Relaxed structures: BiRuO3

In BiRuO3, a fraction x of the Bi atoms was replaced by Ti. Every composition used one cell of 10 atoms with 2 of these sites, and the atoms and the lattice relaxed.

TiBiRu2O6 (R3), spin-polarized, relaxed in PBE:
{"group": "R3", "cell": {"a": 5.218, "c": 15.249}, "sites": [["Bi", "3a", 0, 0, 0.9933], ["O", "9b", 0.0042, 0.6817, 0.2044], ["O", "9b", 0.0276, 0.4006, 0.0566], ["Ru", "3a", 0, 0, 0.2889], ["Ru", "3a", 0, 0, 0.795], ["Ti", "3a", 0, 0, 0.4857]]}
